Computed properties of Sr2RhZn (Amm2)

Sr2RhZn was modelled from Sr2IrZn (Amm2) by replacing Ir by Rh.

Method
The geometry is from r2SCAN (our DFT code, 500 eV cutoff) under symmetry constraints. Values from PBEsol (our DFT code) follow a separate relaxation.

Computing times, on virtual CPUs of a shared AMD EPYC server
Method | k-points | One run
r2SCAN (our DFT code) | 9×9×9 | 98 s on 1 CPU
PBEsol (our DFT code) | 9×9×9 | 49 s on 1 CPU
SCAN (VASP) | 9×9×9 | not given
HSE06 (our DFT code) | 7×7×7 | 1.8 min on 4 CPUs
HISS+SOC (our DFT code) | 7×7×7 | 7.2 min on 12 CPUs
One run is the wall time to compute the 4-atom cell from scratch, at fixed geometry with those k-points, plus any analysis of its bands, orbitals and charges, which differs between methods.

The plasma energy is the unscreened one, from the bands' slopes on the Fermi surface, which was sampled on a fine grid of its own, and not on the k-mesh. It is not the plasmon's energy, which is shifted by transitions between bands. Among metals that have been measured, Drude fits to optical data mostly come within 10% of such values for simple and noble metals. They are up to about 40% lower for transition metals and their compounds, and lower still for strongly correlated ones. The mean over directions is a root mean square. The resistivity is only the part that phonons cause in a perfect, ordered crystal, by the Boltzmann equation with harmonic phonons and no thermal expansion. In tests, half of 74 compounds measured 1.1 to 2 times r2SCAN's value, or 1.2 to 2.1 times PBEsol's, in part from their defects. A quarter measured more, carbides often several times as much, and a few about a third less than was computed. The mean over directions is the inverse of the mean conductivity, and is near a polycrystal's value.

Structure
data_Sr2RhZn
_symmetry_space_group_name_H-M 'Amm2'
_symmetry_Int_Tables_number 38
_cell_length_a 4.369
_cell_length_b 4.522
_cell_length_c 11.465
_cell_angle_alpha 90
_cell_angle_beta 90
_cell_angle_gamma 90
loop_
_atom_site_label
_atom_site_fract_x
_atom_site_fract_y
_atom_site_fract_z
Zn1 0.5 0 0.4121
Sr1 0 0 0.9963
Sr2 0.5 0 0.7171
Rh1 0 0 0.3077

Properties
Property | r2SCAN | PBEsol
Formation energy (eV/atom) | −0.325 | −0.256
Volume per atom (Å³) | 28.31 | 27.15
Resistivity from phonons at 300 K (mean over directions), in μΩ cm | 23.4 | 23.1
Drude plasma energy (mean over directions), in eV | 3.47 | 3.41

It has no band gap in r2SCAN. It has none in HSE06 or HISS+SOC either. VdW-DF2 in the program VASP disagrees on the formation energy, giving −0.548 eV/atom.

Stability
At 0 K, r2SCAN finds no imaginary vibration in a supercell of 108 atoms.